Relaxed structures: Sr2CrN3

In Sr2CrN3, one Sr atom in 12 (site 1 of 2) was replaced by Ba or La. All runs used one cell of 36 atoms, in which the atoms and the lattice relaxed.

Sr2CrN3 (P-1), relaxed in r2SCAN:
{"group": "P-1", "cell": {"a": 5.716, "b": 5.952, "c": 6.644, "alpha": 72.94, "beta": 67.99, "gamma": 64.38}, "sites": [["Cr", "2i", 0.3617, 0.0575, 0.6819], ["N", "2i", 0.1327, 0.3541, 0.7372], ["N", "2i", 0.3089, 0.9162, 0.4923], ["N", "2i", 0.4004, 0.8377, 0.909], ["Sr", "2i", 0.0839, 0.1851, 0.1699], ["Sr", "2i", 0.3417, 0.557, 0.3032]]}

Sr2CrN3 (P-1), relaxed in PBEsol:
{"group": "P-1", "cell": {"a": 5.661, "b": 5.909, "c": 6.594, "alpha": 72.87, "beta": 68.01, "gamma": 64.43}, "sites": [["Cr", "2i", 0.3606, 0.058, 0.6823], ["N", "2i", 0.1288, 0.3556, 0.7389], ["N", "2i", 0.3088, 0.9133, 0.4933], ["N", "2i", 0.4014, 0.8373, 0.9114], ["Sr", "2i", 0.0853, 0.1845, 0.1707], ["Sr", "2i", 0.3432, 0.5559, 0.303]]}

Sr2CrN3 (P-1), relaxed in r2SCAN+rVV10:
{"group": "P-1", "cell": {"a": 5.677, "b": 5.929, "c": 6.623, "alpha": 72.98, "beta": 68.14, "gamma": 64.52}, "sites": [["Cr", "2i", 0.3614, 0.0577, 0.682], ["N", "2i", 0.1334, 0.3554, 0.7371], ["N", "2i", 0.3073, 0.9171, 0.4918], ["N", "2i", 0.3991, 0.8371, 0.9097], ["Sr", "2i", 0.0831, 0.1856, 0.1695], ["Sr", "2i", 0.3423, 0.5574, 0.3032]]}

Ba substituting for Sr (site 1 of 2) in Sr2CrN3 (P-1), 1 in 12, relaxed in r2SCAN:
36
Lattice="0.084 4.3821 -6.1089 0.6838 -6.3814 -6.1043 -8.3441 -5.3698 0.0206" pbc="T T T"
Ba -6.212 -6.159 -11.141
N -0.295 -3.626 -10.588
Sr -3.345 -4.094 -10.356
Cr -0.708 -1.984 -10.239
N -4.73 -7.393 -9.165
N -2.224 -1.953 -9.169
N 0.427 -1.04 -9.066
Cr -3.612 -6.414 -8.036
Cr -1.082 -1.009 -8.013
Sr -6.669 -4.264 -7.947
Sr -0.933 -4.289 -7.932
N -4.057 -4.77 -7.717
N -1.484 0.641 -7.684
Sr -6.469 -7.521 -7.142
Sr -3.918 -2.166 -7.144
N -6.585 -1.958 -6.705
N -3.371 -7.356 -6.647
N -0.839 -1.966 -6.634
N -6.761 -5.368 -5.563
N -1.014 -5.411 -5.514
N -4.113 -0.065 -5.529
Sr -3.71 -5.233 -5.067
Sr -1.098 0.168 -5.051
N -5.955 -7.906 -4.501
N -3.504 -2.663 -4.496
Cr -6.501 -6.319 -4.175
Sr -6.682 -3.061 -4.248
Sr -0.98 -3.078 -4.227
Cr -3.901 -1.019 -4.147
N -8.026 -6.383 -3.113
N -5.405 -5.329 -3.023
N -2.771 -0.062 -2.987
Cr -6.927 -5.381 -1.979
Sr -4.138 -3.3 -1.847
N -7.407 -3.752 -1.66
Sr -1.374 -1.158 -1.017

Ba substituting for Sr (site 1 of 2) in Sr2CrN3 (P-1), 1 in 12, relaxed in PBEsol:
36
Lattice="0.0833 4.347 -6.0592 0.6726 -6.3399 -6.0615 -8.2655 -5.3352 0.0144" pbc="T T T"
Ba -6.152 -6.126 -11.058
N -0.283 -3.618 -10.518
Sr -3.31 -4.08 -10.28
Cr -0.699 -1.981 -10.164
N -4.698 -7.358 -9.096
N -2.211 -1.958 -9.097
N 0.426 -1.025 -9.002
Cr -3.586 -6.371 -7.976
Sr -0.934 -4.259 -7.871
Sr -6.611 -4.238 -7.89
Cr -1.079 -1.004 -7.949
N -4.033 -4.731 -7.651
N -1.487 0.641 -7.614
Sr -6.421 -7.475 -7.1
Sr -3.89 -2.155 -7.096
N -3.332 -7.309 -6.589
N -0.824 -1.957 -6.571
N -6.515 -1.95 -6.641
N -1.012 -5.377 -5.49
N -6.711 -5.336 -5.539
N -4.088 -0.07 -5.502
Sr -3.67 -5.204 -5.028
Sr -1.082 0.161 -5.006
N -5.884 -7.866 -4.488
N -3.463 -2.659 -4.475
Cr -6.44 -6.284 -4.154
Sr -0.968 -3.066 -4.198
Sr -6.617 -3.048 -4.223
Cr -3.864 -1.019 -4.119
N -7.958 -6.358 -3.089
N -5.351 -5.286 -3.011
N -2.74 -0.052 -2.973
Cr -6.866 -5.344 -1.966
Sr -4.108 -3.275 -1.835
N -7.347 -3.719 -1.64
Sr -1.368 -1.15 -1.015

Ba substituting for Sr (site 1 of 2) in Sr2CrN3 (P-1), 1 in 12, relaxed in r2SCAN+rVV10:
36
Lattice="0.0836 4.3661 -6.0919 0.6852 -6.3674 -6.094 -8.285 -5.35 0.0208" pbc="T T T"
Ba -6.164 -6.14 -11.118
N -0.291 -3.629 -10.565
Sr -3.311 -4.086 -10.334
Cr -0.697 -1.987 -10.217
N -2.211 -1.95 -9.15
N -4.699 -7.371 -9.148
N 0.436 -1.046 -9.044
Cr -3.582 -6.398 -8.018
Cr -1.071 -1.01 -7.994
Sr -6.622 -4.256 -7.929
Sr -0.927 -4.283 -7.914
N -4.018 -4.752 -7.7
N -1.465 0.642 -7.666
Sr -6.414 -7.504 -7.124
Sr -3.885 -2.165 -7.126
N -6.543 -1.954 -6.683
N -3.35 -7.341 -6.63
N -0.833 -1.967 -6.616
N -6.705 -5.348 -5.553
N -0.998 -5.397 -5.509
N -4.074 -0.064 -5.519
Sr -3.685 -5.218 -5.058
Sr -1.093 0.167 -5.041
N -5.914 -7.889 -4.489
N -3.483 -2.663 -4.485
Cr -6.453 -6.3 -4.165
Sr -0.962 -3.071 -4.221
Sr -6.631 -3.047 -4.239
Cr -3.871 -1.019 -4.136
N -7.977 -6.358 -3.107
N -5.356 -5.317 -3.013
N -2.744 -0.066 -2.975
Cr -6.878 -5.36 -1.974
Sr -4.113 -3.292 -1.841
N -7.348 -3.729 -1.657
Sr -1.358 -1.157 -1.014

La substituting for Sr (site 1 of 2) in Sr2CrN3 (P-1), 1 in 12, relaxed in r2SCAN:
36
Lattice="0.0813 4.4035 -6.1097 0.6503 -6.3502 -6.0603 -8.2276 -5.3826 0.0282" pbc="T T T"
La -6.155 -6.178 -11.116
N -0.29 -3.618 -10.553
Sr -3.388 -3.998 -10.311
Cr -0.659 -1.961 -10.237
N -4.79 -7.228 -9.188
N -2.183 -1.867 -9.2
N 0.482 -1.015 -9.083
Cr -3.623 -6.328 -8.005
Cr -1.045 -0.962 -8.037
Sr -6.58 -4.274 -7.881
Sr -0.898 -4.28 -7.904
N -3.967 -4.667 -7.663
N -1.434 0.69 -7.693
Sr -6.384 -7.514 -7.083
Sr -3.809 -2.13 -7.097
N -3.438 -7.301 -6.622
N -6.566 -1.913 -6.585
N -0.884 -1.933 -6.648
N -6.611 -5.417 -5.5
N -0.876 -5.384 -5.527
N -4.133 0.016 -5.531
Sr -1.116 0.188 -5.069
Sr -3.659 -5.181 -5.043
N -6.123 -8.1 -4.476
N -3.547 -2.624 -4.475
Sr -6.571 -3.107 -4.231
Sr -0.921 -3.039 -4.238
Cr -6.443 -6.397 -4.118
Cr -3.911 -0.966 -4.144
N -7.954 -6.306 -3.061
N -5.287 -5.49 -2.958
N -2.758 -0.047 -3.003
Cr -6.798 -5.393 -1.914
Sr -4.119 -3.304 -1.811
N -7.123 -3.73 -1.516
Sr -1.366 -1.168 -1.031

La substituting for Sr (site 1 of 2) in Sr2CrN3 (P-1), 1 in 12, relaxed in PBEsol:
36
Lattice="0.0781 4.3684 -6.0602 0.644 -6.3157 -6.0226 -8.1352 -5.3451 0.0209" pbc="T T T"
La -6.084 -6.154 -11.039
N -0.274 -3.616 -10.488
Sr -3.345 -3.99 -10.245
Cr -0.646 -1.964 -10.166
N -4.745 -7.199 -9.122
N -2.166 -1.881 -9.13
N 0.483 -1.003 -9.022
Cr -1.039 -0.96 -7.976
Cr -3.587 -6.29 -7.95
Sr -0.896 -4.254 -7.847
Sr -6.512 -4.25 -7.831
N -3.93 -4.632 -7.602
N -1.431 0.687 -7.627
Sr -3.774 -2.119 -7.051
Sr -6.321 -7.47 -7.043
N -3.392 -7.26 -6.567
N -0.868 -1.927 -6.587
N -6.487 -1.904 -6.53
N -6.544 -5.387 -5.481
N -0.868 -5.355 -5.505
N -4.103 0.011 -5.503
Sr -3.607 -5.156 -5.007
Sr -1.098 0.18 -5.028
N -6.047 -8.058 -4.463
N -3.504 -2.622 -4.454
Sr -6.487 -3.093 -4.208
Sr -0.903 -3.028 -4.213
Cr -6.366 -6.362 -4.099
Cr -3.866 -0.967 -4.117
N -7.872 -6.278 -3.046
N -2.721 -0.035 -2.985
N -5.219 -5.442 -2.949
Cr -6.726 -5.354 -1.906
Sr -4.084 -3.277 -1.799
N -7.05 -3.697 -1.498
Sr -1.357 -1.159 -1.029

La substituting for Sr (site 1 of 2) in Sr2CrN3 (P-1), 1 in 12, relaxed in r2SCAN+rVV10:
36
Lattice="0.0819 4.3865 -6.0908 0.6517 -6.3374 -6.0501 -8.176 -5.3642 0.0278" pbc="T T T"
La -6.113 -6.165 -11.09
N -0.287 -3.621 -10.528
Sr -3.355 -3.993 -10.288
Cr -0.65 -1.964 -10.211
N -4.759 -7.215 -9.169
N -2.172 -1.867 -9.177
N 0.489 -1.02 -9.059
Cr -3.595 -6.315 -7.987
Cr -1.036 -0.964 -8.015
Sr -6.54 -4.265 -7.861
Sr -0.892 -4.273 -7.886
N -1.418 0.688 -7.671
N -3.934 -4.654 -7.647
Sr -6.338 -7.497 -7.067
Sr -3.781 -2.129 -7.078
N -3.414 -7.287 -6.605
N -6.524 -1.912 -6.565
N -0.878 -1.934 -6.627
N -6.564 -5.401 -5.492
N -0.865 -5.37 -5.52
N -4.1 0.015 -5.519
Sr -1.11 0.186 -5.056
Sr -3.635 -5.168 -5.034
N -6.081 -8.081 -4.468
N -3.526 -2.626 -4.463
Sr -6.524 -3.099 -4.219
Sr -0.911 -3.032 -4.228
Cr -6.399 -6.379 -4.11
Cr -3.882 -0.968 -4.133
N -7.908 -6.289 -3.057
N -5.246 -5.472 -2.952
N -2.732 -0.05 -2.991
Cr -6.756 -5.376 -1.911
Sr -4.096 -3.295 -1.809
N -7.078 -3.712 -1.515
Sr -1.355 -1.166 -1.027
